Relaxed structures: RbMgSbI6

Hydrostatic pressure was applied to RbMgSbI6. The atoms and the lattice relaxed at each pressure.

RbMgSbI6 (P312), relaxed in BEEF-vdW (VASP):
{"group": "P312", "cell": {"a": 7.85, "c": 8.058}, "sites": [["I", "6l", 0.0107, 0.3786, 0.2832], ["Mg", "1d", "1/3", "2/3", 0.5], ["Rb", "1a", 0, 0, 0], ["Sb", "1f", "2/3", "1/3", 0.5]]}

RbMgSbI6 (P312), relaxed in vdW-DF-C09 (SIESTA) (doubtful: it relaxed to a cell whose proportions differ from the given one's by over 8%):
{"group": "P312", "cell": {"a": 7.709, "c": 7.455}, "sites": [["I", "6l", 0.0121, 0.3853, 0.2633], ["Mg", "1d", "1/3", "2/3", 0.5], ["Rb", "1a", 0, 0, 0], ["Sb", "1f", "2/3", "1/3", 0.5]]}

RbMgSbI6 (P312), at 2 GPa, relaxed in r2SCAN (our DFT code):
{"group": "P312", "cell": {"a": 7.589, "c": 7.292}, "sites": [["I", "6l", 0.0117, 0.3812, 0.2634], ["Mg", "1d", "1/3", "2/3", 0.5], ["Rb", "1a", 0, 0, 0], ["Sb", "1f", "2/3", "1/3", 0.5]]}

RbMgSbI6 (P312), at 2 GPa, relaxed in PBEsol (our DFT code):
{"group": "P312", "cell": {"a": 7.516, "c": 7.129}, "sites": [["I", "6l", 0.0122, 0.3858, 0.2576], ["Mg", "1d", "1/3", "2/3", 0.5], ["Rb", "1a", 0, 0, 0], ["Sb", "1f", "2/3", "1/3", 0.5]]}

RbMgSbI6 (P312), at 2 GPa, relaxed in BEEF-vdW (VASP):
{"group": "P312", "cell": {"a": 7.673, "c": 7.408}, "sites": [["I", "6l", 0.0122, 0.3814, 0.2652], ["Mg", "1d", "1/3", "2/3", 0.5], ["Rb", "1a", 0, 0, 0], ["Sb", "1f", "2/3", "1/3", 0.5]]}

RbMgSbI6 (P312), at 2 GPa, relaxed in HSE06 (our DFT code):
{"group": "P312", "cell": {"a": 7.576, "c": 7.331}, "sites": [["I", "6l", 0.0112, 0.3825, 0.2655], ["Mg", "1d", "1/3", "2/3", 0.5], ["Rb", "1a", 0, 0, 0], ["Sb", "1f", "2/3", "1/3", 0.5]]}

RbMgSbI6 (P312), at 4 GPa, relaxed in r2SCAN (our DFT code):
{"group": "P312", "cell": {"a": 7.472, "c": 7.003}, "sites": [["I", "6l", 0.0126, 0.3815, 0.2555], ["Mg", "1d", "1/3", "2/3", 0.5], ["Rb", "1a", 0, 0, 0], ["Sb", "1f", "2/3", "1/3", 0.5]]}

RbMgSbI6 (P312), at 4 GPa, relaxed in PBEsol (our DFT code):
{"group": "P312", "cell": {"a": 7.396, "c": 6.866}, "sites": [["I", "6l", 0.0132, 0.3852, 0.2503], ["Mg", "1d", "1/3", "2/3", 0.5], ["Rb", "1a", 0, 0, 0], ["Sb", "1f", "2/3", "1/3", 0.5]]}

RbMgSbI6 (P312), at 4 GPa, relaxed in BEEF-vdW (VASP):
{"group": "P312", "cell": {"a": 7.543, "c": 7.076}, "sites": [["I", "6l", 0.0133, 0.3824, 0.2561], ["Mg", "1d", "1/3", "2/3", 0.5], ["Rb", "1a", 0, 0, 0], ["Sb", "1f", "2/3", "1/3", 0.5]]}

RbMgSbI6 (P312), at 4 GPa, relaxed in HSE06 (our DFT code):
{"group": "P312", "cell": {"a": 7.46, "c": 7.006}, "sites": [["I", "6l", 0.0123, 0.3833, 0.2562], ["Mg", "1d", "1/3", "2/3", 0.5], ["Rb", "1a", 0, 0, 0], ["Sb", "1f", "2/3", "1/3", 0.5]]}

RbMgSbI6 (P312), at 6 GPa, relaxed in r2SCAN (our DFT code):
{"group": "P312", "cell": {"a": 7.374, "c": 6.823}, "sites": [["I", "6l", 0.0134, 0.3809, 0.2512], ["Mg", "1d", "1/3", "2/3", 0.5], ["Rb", "1a", 0, 0, 0], ["Sb", "1f", "2/3", "1/3", 0.5]]}

RbMgSbI6 (P312), at 6 GPa, relaxed in PBEsol (our DFT code):
{"group": "P312", "cell": {"a": 7.296, "c": 6.701}, "sites": [["I", "6l", 0.014, 0.384, 0.2463], ["Mg", "1d", "1/3", "2/3", 0.5], ["Rb", "1a", 0, 0, 0], ["Sb", "1f", "2/3", "1/3", 0.5]]}

RbMgSbI6 (P312), at 6 GPa, relaxed in BEEF-vdW (VASP):
{"group": "P312", "cell": {"a": 7.435, "c": 6.868}, "sites": [["I", "6l", 0.014, 0.382, 0.2509], ["Mg", "1d", "1/3", "2/3", 0.5], ["Rb", "1a", 0, 0, 0], ["Sb", "1f", "2/3", "1/3", 0.5]]}

RbMgSbI6 (P312), at 6 GPa, relaxed in HSE06 (our DFT code):
{"group": "P312", "cell": {"a": 7.361, "c": 6.814}, "sites": [["I", "6l", 0.013, 0.3828, 0.2513], ["Mg", "1d", "1/3", "2/3", 0.5], ["Rb", "1a", 0, 0, 0], ["Sb", "1f", "2/3", "1/3", 0.5]]}

RbMgSbI6 (P312), at 8 GPa, relaxed in r2SCAN (our DFT code):
{"group": "P312", "cell": {"a": 7.29, "c": 6.692}, "sites": [["I", "6l", 0.0139, 0.3803, 0.2482], ["Mg", "1d", "1/3", "2/3", 0.5], ["Rb", "1a", 0, 0, 0], ["Sb", "1f", "2/3", "1/3", 0.5]]}

RbMgSbI6 (P312), at 8 GPa, relaxed in PBEsol (our DFT code):
{"group": "P312", "cell": {"a": 7.213, "c": 6.577}, "sites": [["I", "6l", 0.0145, 0.3829, 0.2436], ["Mg", "1d", "1/3", "2/3", 0.5], ["Rb", "1a", 0, 0, 0], ["Sb", "1f", "2/3", "1/3", 0.5]]}

RbMgSbI6 (P312), at 8 GPa, relaxed in BEEF-vdW (VASP):
{"group": "P312", "cell": {"a": 7.343, "c": 6.72}, "sites": [["I", "6l", 0.0146, 0.3813, 0.2475], ["Mg", "1d", "1/3", "2/3", 0.5], ["Rb", "1a", 0, 0, 0], ["Sb", "1f", "2/3", "1/3", 0.5]]}

RbMgSbI6 (P312), at 8 GPa, relaxed in HSE06 (our DFT code):
{"group": "P312", "cell": {"a": 7.277, "c": 6.672}, "sites": [["I", "6l", 0.0137, 0.3821, 0.248], ["Mg", "1d", "1/3", "2/3", 0.5], ["Rb", "1a", 0, 0, 0], ["Sb", "1f", "2/3", "1/3", 0.5]]}

RbMgSbI6 (P312), at 8 GPa, relaxed in vdW-DF-C09 (SIESTA):
{"group": "P312", "cell": {"a": 7.27, "c": 6.568}, "sites": [["I", "6l", 0.0155, 0.3809, 0.2417], ["Mg", "1d", "1/3", "2/3", 0.5], ["Rb", "1a", 0, 0, 0], ["Sb", "1f", "2/3", "1/3", 0.5]]}
